CdY3N (Pmmm)

This crystal was modelled from MgY3N (Pmmm) by replacing Mg by Cd.

r2SCAN: meta-GGA DFT (our DFT code), gave the structure
HSE06: hybrid DFT (our DFT code), relaxed for itself

Computing times, on virtual CPUs of a shared AMD EPYC server
Method | k-points | One run
r2SCAN (our DFT code) | 11×8×6 | 68 s on 1 CPU
r2SCAN (VASP) | 11×8×6 | not given
r2SCAN+SOC (our DFT code) | 11×8×6 | 68 s on 2 CPUs
HSE06 (our DFT code) | 9×7×5 | 60 s on 4 CPUs
HSE12s (our DFT code) | 9×7×5 | 51 s on 4 CPUs
One run is the wall time to compute the 5-atom cell from scratch, at fixed geometry with those k-points, plus any analysis of its bands, orbitals and charges, which differs between methods.

The plasma energy is the unscreened one, from the bands' slopes on the Fermi surface, which was sampled on a fine grid of its own, and not on the k-mesh. It is not the plasmon's energy, which is shifted by transitions between bands. Among metals that have been measured, Drude fits to optical data mostly come within 10% of such values for simple and noble metals. They are up to about 40% lower for transition metals and their compounds, and lower still for strongly correlated ones. The mean over directions is a root mean square. The product ρλ of resistivity and mean free path follows from the Fermi surface alone, which was sampled on a fine grid of its own, and not on the k-mesh. It assumes one mean free path λ for all electrons, and gives neither ρ nor λ by itself. The smaller it is, the less resistivity a thin film's or wire's surfaces add. As a guide to real films it is rough: among metals that have been measured, fits to resistivity against thickness match it for some, and are larger for most, at times tenfold. The mean over directions is a harmonic one. HSE06 tends to make a metal's bands too wide and its moments too large, so a GGA is often nearer to measurement.

The crystal is orthorhombic (Pmmm). Its primitive cell in POSCAR format:
CdY3N
1.0
3.5156 0 0
0 4.7494 0
0 0 6.8086
N Cd Y
1 1 3
Direct
0 0.5 0
0 0 0.5
0 0 0
0.5 0.5 0.2456
0.5 0.5 0.7544

Property | Method and value
Formation energy (eV/atom) | r2SCAN gives −0.893, HSE06 gives −0.841
Volume per atom (Å³) | r2SCAN gives 22.74, HSE06 gives 22.81
Drude plasma energy (mean over directions), in eV | r2SCAN gives 2.90
Resistivity times mean free path, ρλ (mean over directions), in 10⁻¹⁶ Ω m² | r2SCAN gives 23.9

It has no band gap in r2SCAN, and the states at the Fermi level are mainly Y d. It has none in HSE06 or HSE12s either. Local-orbital LDA in the program CP2K disagrees on the volume per atom, giving 21.03 Å³.

At 0 K, r2SCAN finds no imaginary vibration at the zone centre, though PBEsol in our DFT code finds an imaginary vibration in a supercell of 120 atoms, which may only come from too few k-points.